Relaxed structures: Ca3PbO

In Ca3PbO, one O atom in 7 was replaced by N or F. All runs used one cell of 35 atoms, in which the atoms and the lattice relaxed.

N substituting for O in Ca3PbO (Pm-3m), 1 in 7, relaxed in PBEsol (VASP):
{"group": "R-3", "cell": {"a": 18.002, "c": 8.338}, "sites": [["Ca", "9e", 0, 0.5, 0], ["Ca", "18f", 0.0237, 0.1173, 0.3359], ["Ca", "18f", 0.0243, 0.6191, 0.3337], ["Ca", "18f", 0.071, 0.8571, 0.0002], ["N", "3b", 0, 0, 0.5], ["O", "18f", 0.0483, 0.2393, 0.1649], ["Pb", "3a", 0, 0, 0], ["Pb", "18f", 0.0479, 0.2394, 0.6673]]}

F substituting for O in Ca3PbO (Pm-3m), 1 in 7, relaxed in PBEsol (VASP):
{"group": "R-3", "cell": {"a": 18.036, "c": 8.349}, "sites": [["Ca", "9e", 0, 0.5, 0], ["Ca", "18f", 0.0228, 0.6192, 0.3333], ["Ca", "18f", 0.0243, 0.1238, 0.3262], ["Ca", "18f", 0.0724, 0.8567, 0.9996], ["F", "3b", 0, 0, 0.5], ["O", "18f", 0.0473, 0.2383, 0.1664], ["Pb", "3a", 0, 0, 0], ["Pb", "18f", 0.0472, 0.2365, 0.6656]]}
